Relaxed structures: Sn2PtS3Se3

In Sn2PtS3Se3, one Se atom in 12 (site 1 of 3) was replaced by P, Te or I. All runs used one cell of 36 atoms, in which the atoms and the lattice relaxed.

Sn2PtS3Se3 (P3m1), relaxed in vdW-DF3-opt2 (Quantum ESPRESSO):
{"group": "P3m1", "cell": {"a": 3.739, "c": 16.877}, "sites": [["Pt", "1a", 0, 0, 0.9891], ["S", "1b", "1/3", "2/3", 0.9202], ["S", "1c", "2/3", "1/3", 0.4169], ["S", "1c", "2/3", "1/3", 0.7727], ["Se", "1b", "1/3", "2/3", 0.2327], ["Se", "1b", "1/3", "2/3", 0.5889], ["Se", "1c", "2/3", "1/3", 0.0651], ["Sn", "1a", 0, 0, 0.3293], ["Sn", "1a", 0, 0, 0.6852]]}

Sn2PtS3Se3 (P3m1), relaxed in r2SCAN+D3(BJ)-ATM (our DFT code):
{"group": "P3m1", "cell": {"a": 3.706, "c": 17.658}, "sites": [["Pt", "1a", 0, 0, 0.0093], ["S", "1b", "1/3", "2/3", 0.0755], ["S", "1c", "2/3", "1/3", 0.2359], ["S", "1c", "2/3", "1/3", 0.5867], ["Se", "1b", "1/3", "2/3", 0.4092], ["Se", "1b", "1/3", "2/3", 0.7601], ["Se", "1c", "2/3", "1/3", 0.9363], ["Sn", "1a", 0, 0, 0.3181], ["Sn", "1a", 0, 0, 0.669]]}

P substituting for Se (site 1 of 3) in Sn2PtS3Se3 (P3m1), 1 in 12, spin-polarized, relaxed in r2SCAN+D3(BJ) (our DFT code):
{"group": "P3m1", "cell": {"a": 7.379, "c": 17.502}, "sites": [["P", "1a", 0, 0, 0.5918], ["Pt", "1b", "1/3", "2/3", 0.9901], ["Pt", "3d", 0.3334, 0.1667, 0.9904], ["S", "1a", 0, 0, 0.9233], ["S", "1c", "2/3", "1/3", 0.4141], ["S", "1c", "2/3", "1/3", 0.762], ["S", "3d", 0.1665, 0.333, 0.4142], ["S", "3d", 0.1688, 0.3376, 0.7676], ["S", "3d", 0.5003, 0.0005, 0.9233], ["Se", "1a", 0, 0, 0.2385], ["Se", "1c", "2/3", "1/3", 0.0645], ["Se", "3d", 0.0028, 0.5014, 0.5889], ["Se", "3d", 0.1668, 0.3337, 0.0644], ["Se", "3d", 0.5, 0.0001, 0.2387], ["Sn", "1b", "1/3", "2/3", 0.3311], ["Sn", "1b", "1/3", "2/3", 0.6832], ["Sn", "3d", 0.3258, 0.1629, 0.682], ["Sn", "3d", 0.3332, 0.1666, 0.3309]]}

P substituting for Se (site 1 of 3) in Sn2PtS3Se3 (P3m1), 1 in 12, spin-polarized, relaxed in rVV10 (our DFT code) (doubtful: it relaxed to a cell whose proportions differ from the given one's by over 8%):
{"group": "P3m1", "cell": {"a": 7.621, "c": 16.549}, "sites": [["P", "1a", 0, 0, 0.5909], ["Pt", "1b", "1/3", "2/3", 0.9885], ["Pt", "3d", 0.3331, 0.1666, 0.9885], ["S", "1a", 0, 0, 0.918], ["S", "1c", "2/3", "1/3", 0.4212], ["S", "1c", "2/3", "1/3", 0.7664], ["S", "3d", 0, 0.5, 0.9177], ["S", "3d", 0.165, 0.3299, 0.4221], ["S", "3d", 0.1684, 0.3367, 0.7741], ["Se", "1a", 0, 0, 0.2321], ["Se", "1c", "2/3", "1/3", 0.0669], ["Se", "3d", 0.0014, 0.5007, 0.2332], ["Se", "3d", 0.0054, 0.5027, 0.5841], ["Se", "3d", 0.1668, 0.3336, 0.0672], ["Sn", "1b", "1/3", "2/3", 0.3345], ["Sn", "1b", "1/3", "2/3", 0.6862], ["Sn", "3d", 0.3252, 0.1626, 0.6794], ["Sn", "3d", 0.333, 0.1665, 0.3323]]}

P substituting for Se (site 1 of 3) in Sn2PtS3Se3 (P3m1), 1 in 12, spin-polarized, relaxed in r2SCAN+D3(BJ)-ATM (our DFT code):
{"group": "P3m1", "cell": {"a": 7.385, "c": 17.685}, "sites": [["P", "1a", 0, 0, 0.5924], ["Pt", "1b", "1/3", "2/3", 0.9903], ["Pt", "3d", 0.3334, 0.1667, 0.9906], ["S", "1a", 0, 0, 0.9242], ["S", "1c", "2/3", "1/3", 0.4133], ["S", "1c", "2/3", "1/3", 0.7609], ["S", "3d", 0.1665, 0.333, 0.4133], ["S", "3d", 0.1689, 0.3377, 0.7665], ["S", "3d", 0.5003, 0.0005, 0.9242], ["Se", "1a", 0, 0, 0.2395], ["Se", "1c", "2/3", "1/3", 0.0639], ["Se", "3d", 0.0027, 0.5014, 0.5895], ["Se", "3d", 0.1668, 0.3337, 0.0638], ["Se", "3d", 0.5, 0, 0.2397], ["Sn", "1b", "1/3", "2/3", 0.3311], ["Sn", "1b", "1/3", "2/3", 0.6828], ["Sn", "3d", 0.3258, 0.1629, 0.6818], ["Sn", "3d", 0.3332, 0.1666, 0.331]]}

Te substituting for Se (site 1 of 3) in Sn2PtS3Se3 (P3m1), 1 in 12, relaxed in r2SCAN+D3(BJ) (our DFT code):
{"group": "P3m1", "cell": {"a": 7.431, "c": 17.539}, "sites": [["Pt", "1b", "1/3", "2/3", 0.991], ["Pt", "3d", 0.3333, 0.1667, 0.9909], ["S", "1a", 0, 0, 0.9246], ["S", "1c", "2/3", "1/3", 0.4113], ["S", "1c", "2/3", "1/3", 0.7689], ["S", "3d", 0.0001, 0.5001, 0.9247], ["S", "3d", 0.1669, 0.3338, 0.7684], ["S", "3d", 0.1677, 0.3355, 0.4105], ["Se", "1a", 0, 0, 0.237], ["Se", "1c", "2/3", "1/3", 0.0639], ["Se", "3d", 0.1666, 0.3333, 0.064], ["Se", "3d", 0.5007, 0.0015, 0.2363], ["Se", "3d", 0.5008, 0.0015, 0.5946], ["Sn", "1b", "1/3", "2/3", 0.3268], ["Sn", "1b", "1/3", "2/3", 0.6851], ["Sn", "3d", 0.3336, 0.1668, 0.3284], ["Sn", "3d", 0.3349, 0.1674, 0.6861], ["Te", "1a", 0, 0, 0.5801]]}

Te substituting for Se (site 1 of 3) in Sn2PtS3Se3 (P3m1), 1 in 12, relaxed in rVV10 (our DFT code):
{"group": "P3m1", "cell": {"a": 7.617, "c": 17.087}, "sites": [["Pt", "1b", "1/3", "2/3", 0.991], ["Pt", "3d", 0.3334, 0.1667, 0.9909], ["S", "1a", 0, 0, 0.9218], ["S", "1c", "2/3", "1/3", 0.4145], ["S", "1c", "2/3", "1/3", 0.7741], ["S", "3d", 0.0003, 0.5002, 0.922], ["S", "3d", 0.1671, 0.3342, 0.7735], ["S", "3d", 0.1683, 0.3365, 0.4135], ["Se", "1a", 0, 0, 0.2317], ["Se", "1c", "2/3", "1/3", 0.0667], ["Se", "3d", 0.1666, 0.3332, 0.067], ["Se", "3d", 0.5009, 0.0018, 0.5912], ["Se", "3d", 0.5013, 0.0026, 0.2305], ["Sn", "1b", "1/3", "2/3", 0.3251], ["Sn", "1b", "1/3", "2/3", 0.686], ["Sn", "3d", 0.3337, 0.1669, 0.3278], ["Sn", "3d", 0.3352, 0.1676, 0.6876], ["Te", "1a", 0, 0, 0.5767]]}

Te substituting for Se (site 1 of 3) in Sn2PtS3Se3 (P3m1), 1 in 12, relaxed in r2SCAN+D3(BJ)-ATM (our DFT code):
{"group": "P3m1", "cell": {"a": 7.436, "c": 17.732}, "sites": [["Pt", "1b", "1/3", "2/3", 0.9911], ["Pt", "3d", 0.3333, 0.1667, 0.9911], ["S", "1a", 0, 0, 0.9254], ["S", "1c", "2/3", "1/3", 0.4107], ["S", "1c", "2/3", "1/3", 0.7675], ["S", "3d", 0.0001, 0.5, 0.9255], ["S", "3d", 0.1669, 0.3337, 0.767], ["S", "3d", 0.1676, 0.3352, 0.41], ["Se", "1a", 0, 0, 0.2383], ["Se", "1c", "2/3", "1/3", 0.0632], ["Se", "3d", 0.1666, 0.3333, 0.0633], ["Se", "3d", 0.5007, 0.0013, 0.2377], ["Se", "3d", 0.5007, 0.0015, 0.595], ["Sn", "1b", "1/3", "2/3", 0.3273], ["Sn", "1b", "1/3", "2/3", 0.6846], ["Sn", "3d", 0.3336, 0.1668, 0.3287], ["Sn", "3d", 0.3348, 0.1674, 0.6856], ["Te", "1a", 0, 0, 0.5805]]}

Te substituting for Se (site 1 of 3) in Sn2PtS3Se3 (P3m1), 1 in 12, relaxed in HSE06+D3(BJ) (our DFT code):
{"group": "P3m1", "cell": {"a": 7.359, "c": 16.67}, "sites": [["Pt", "1b", "1/3", "2/3", 0.9913], ["Pt", "3d", 0.3333, 0.1667, 0.9912], ["S", "1a", 0, 0, 0.9223], ["S", "1c", "2/3", "1/3", 0.4141], ["S", "1c", "2/3", "1/3", 0.7736], ["S", "3d", 0.0002, 0.5001, 0.9224], ["S", "3d", 0.1672, 0.3344, 0.7729], ["S", "3d", 0.1682, 0.3365, 0.413], ["Se", "1a", 0, 0, 0.232], ["Se", "1c", "2/3", "1/3", 0.0671], ["Se", "3d", 0.1666, 0.3332, 0.0673], ["Se", "3d", 0.501, 0.0019, 0.5912], ["Se", "3d", 0.5011, 0.0022, 0.2309], ["Sn", "1b", "1/3", "2/3", 0.325], ["Sn", "1b", "1/3", "2/3", 0.6856], ["Sn", "3d", 0.3337, 0.1669, 0.3276], ["Sn", "3d", 0.3349, 0.1675, 0.6875], ["Te", "1a", 0, 0, 0.577]]}

I substituting for Se (site 1 of 3) in Sn2PtS3Se3 (P3m1), 1 in 12, relaxed in r2SCAN+D3(BJ) (our DFT code):
{"group": "P3m1", "cell": {"a": 7.436, "c": 17.708}, "sites": [["I", "1a", 0, 0, 0.5748], ["Pt", "1b", "1/3", "2/3", 0.9928], ["Pt", "3d", 0.3332, 0.1666, 0.9924], ["S", "1a", 0, 0, 0.9269], ["S", "1c", "2/3", "1/3", 0.4082], ["S", "1c", "2/3", "1/3", 0.7745], ["S", "3d", 0.001, 0.5005, 0.9269], ["S", "3d", 0.1645, 0.3289, 0.7673], ["S", "3d", 0.169, 0.3379, 0.4071], ["Se", "1a", 0, 0, 0.235], ["Se", "1c", "2/3", "1/3", 0.0646], ["Se", "3d", 0.0006, 0.5003, 0.2344], ["Se", "3d", 0.1664, 0.3329, 0.0648], ["Se", "3d", 0.5018, 0.0036, 0.5959], ["Sn", "1b", "1/3", "2/3", 0.3241], ["Sn", "1b", "1/3", "2/3", 0.6845], ["Sn", "3d", 0.3339, 0.167, 0.3256], ["Sn", "3d", 0.345, 0.1725, 0.6904]]}

I substituting for Se (site 1 of 3) in Sn2PtS3Se3 (P3m1), 1 in 12, relaxed in rVV10 (our DFT code):
{"group": "P3m1", "cell": {"a": 7.615, "c": 17.361}, "sites": [["I", "1a", 0, 0, 0.5717], ["Pt", "1b", "1/3", "2/3", 0.9925], ["Pt", "3d", 0.3331, 0.1666, 0.9921], ["S", "1a", 0, 0, 0.9244], ["S", "1c", "2/3", "1/3", 0.4105], ["S", "1c", "2/3", "1/3", 0.7803], ["S", "3d", 0.0014, 0.5007, 0.9244], ["S", "3d", 0.1648, 0.3296, 0.7729], ["S", "3d", 0.17, 0.34, 0.4088], ["Se", "1a", 0, 0, 0.2298], ["Se", "1c", "2/3", "1/3", 0.0669], ["Se", "3d", 0.1664, 0.3328, 0.0672], ["Se", "3d", 0.5004, 0.0007, 0.2286], ["Se", "3d", 0.5022, 0.0044, 0.5939], ["Sn", "1b", "1/3", "2/3", 0.3216], ["Sn", "1b", "1/3", "2/3", 0.6857], ["Sn", "3d", 0.334, 0.167, 0.3246], ["Sn", "3d", 0.3452, 0.1726, 0.6931]]}

I substituting for Se (site 1 of 3) in Sn2PtS3Se3 (P3m1), 1 in 12, relaxed in vdW-DF3-opt2 (Quantum ESPRESSO):
{"group": "P3m1", "cell": {"a": 7.503, "c": 17.207}, "sites": [["I", "1a", 0, 0, 0.5732], ["Pt", "1b", "1/3", "2/3", 0.9917], ["Pt", "3d", 0.3331, 0.1666, 0.9912], ["S", "1a", 0, 0, 0.9242], ["S", "1c", "2/3", "1/3", 0.4102], ["S", "1c", "2/3", "1/3", 0.7818], ["S", "3d", 0.0013, 0.5007, 0.9242], ["S", "3d", 0.165, 0.3301, 0.7746], ["S", "3d", 0.1698, 0.3396, 0.4086], ["Se", "1a", 0, 0, 0.2294], ["Se", "1c", "2/3", "1/3", 0.0652], ["Se", "3d", 0.1664, 0.3328, 0.0656], ["Se", "3d", 0.5003, 0.0006, 0.2283], ["Se", "3d", 0.5021, 0.0041, 0.5953], ["Sn", "1b", "1/3", "2/3", 0.3209], ["Sn", "1b", "1/3", "2/3", 0.6872], ["Sn", "3d", 0.3339, 0.167, 0.3238], ["Sn", "3d", 0.345, 0.1725, 0.6939]]}

I substituting for Se (site 1 of 3) in Sn2PtS3Se3 (P3m1), 1 in 12, relaxed in r2SCAN+D3(BJ)-ATM (our DFT code):
{"group": "P3m1", "cell": {"a": 7.441, "c": 17.893}, "sites": [["I", "1a", 0, 0, 0.5751], ["Pt", "1b", "1/3", "2/3", 0.9929], ["Pt", "3d", 0.3332, 0.1666, 0.9926], ["S", "1a", 0, 0, 0.9277], ["S", "1c", "2/3", "1/3", 0.4075], ["S", "1c", "2/3", "1/3", 0.7732], ["S", "3d", 0.0009, 0.5004, 0.9277], ["S", "3d", 0.1644, 0.3288, 0.7661], ["S", "3d", 0.1688, 0.3376, 0.4066], ["Se", "1a", 0, 0, 0.2361], ["Se", "1c", "2/3", "1/3", 0.064], ["Se", "3d", 0.0007, 0.5004, 0.2356], ["Se", "3d", 0.1665, 0.3329, 0.0642], ["Se", "3d", 0.5017, 0.0035, 0.5965], ["Sn", "1b", "1/3", "2/3", 0.3245], ["Sn", "1b", "1/3", "2/3", 0.6842], ["Sn", "3d", 0.3339, 0.1669, 0.3258], ["Sn", "3d", 0.345, 0.1725, 0.6899]]}

I substituting for Se (site 1 of 3) in Sn2PtS3Se3 (P3m1), 1 in 12, relaxed in HSE06+D3(BJ) (our DFT code):
{"group": "P3m1", "cell": {"a": 7.361, "c": 16.867}, "sites": [["I", "1a", 0, 0, 0.5722], ["Pt", "1b", "1/3", "2/3", 0.9934], ["Pt", "3d", 0.3331, 0.1666, 0.9928], ["S", "1a", 0, 0, 0.9246], ["S", "1c", "2/3", "1/3", 0.4112], ["S", "1c", "2/3", "1/3", 0.779], ["S", "3d", 0.0011, 0.5006, 0.925], ["S", "3d", 0.1669, 0.3337, 0.7711], ["S", "3d", 0.1686, 0.3372, 0.4098], ["Se", "1a", 0, 0, 0.2308], ["Se", "1c", "2/3", "1/3", 0.0678], ["Se", "3d", 0.1663, 0.3327, 0.0682], ["Se", "3d", 0.5008, 0.0016, 0.5919], ["Se", "3d", 0.5011, 0.0023, 0.2295], ["Sn", "1b", "1/3", "2/3", 0.3223], ["Sn", "1b", "1/3", "2/3", 0.6844], ["Sn", "3d", 0.3338, 0.1669, 0.3253], ["Sn", "3d", 0.345, 0.1725, 0.6912]]}
